Orthorhombic Pb2AsVO6 from first principles

Pb2AsVO6 was modelled from Pb2SbNbO6 (Amm2; itself made from PbZrO3 by substitution) by replacing Nb by V, then replacing Sb by As.

The geometry is from PBEsol (VASP, 520 eV cutoff) under symmetry constraints. Single-point runs followed with the hybrid HSEsol (VASP) and SCAN (VASP). Values from the machine-learned potential SevenNet-0 follow a separate relaxation.

Computing times, on virtual CPUs of a shared server
Method | k-points | One run
PBEsol (VASP) | 4×8×8 | 2.1 min on 4 CPUs
SCAN (VASP) | 4×8×8 | 10 min on 2 CPUs
HSEsol (VASP) | 2×4×4 | 11 min on 8 CPUs
SevenNet-0 | n/a | under 1 s on 1 CPU
One run is the wall time to compute the 10-atom cell from scratch, at fixed geometry with those k-points, plus any analysis of its bands, orbitals and charges, which differs between methods.

The cell's proportions changed by 31% as it relaxed. A machine-learned potential finds that this structure, once disturbed, distorts and gains at least 23 meV per atom. Spin-orbit coupling is left out of the properties listed below, though the crystal holds Pb.

The crystal is orthorhombic (Amm2). Its primitive cell in fractional coordinates:
a, b, c = 7.48, 4.558, 4.558 Å; α, β, γ = 81.53°, 90°, 90°
O 0 0.1054 0.5668
O 0 0.5668 0.1054
O 0.7113 0.57 0.57
O 0.5 0.0813 0.5432
O 0.5 0.5432 0.0813
O 0.2887 0.57 0.57
V 0.5 0.4554 0.4554
As 0 0.5011 0.5011
Pb 0.755 0.9103 0.9103
Pb 0.245 0.9103 0.9103

V has 4 O at 1.69 to 1.77 Å; As has 4 O at 1.78 to 2.21 Å; Pb has 5 O at 2.37 to 2.58 Å.

At 0 K, SevenNet-0 finds it unstable, with imaginary vibration at the zone centre (down to 110i cm⁻¹).

Property | Method and value
Band gap (eV) | PBEsol gives 1.12, HSEsol gives 2.05, SCAN gives 1.33
Formation energy (eV/atom) | PBEsol gives −1.647
Volume per atom (Å³) | PBEsol gives 15.37, SevenNet-0 gives 18.18
Harmonic-mean hole mass (m_e) | PBEsol gives 0.56, SCAN gives 0.56

In PBEsol the gap is indirect; the conduction edge is mainly V d.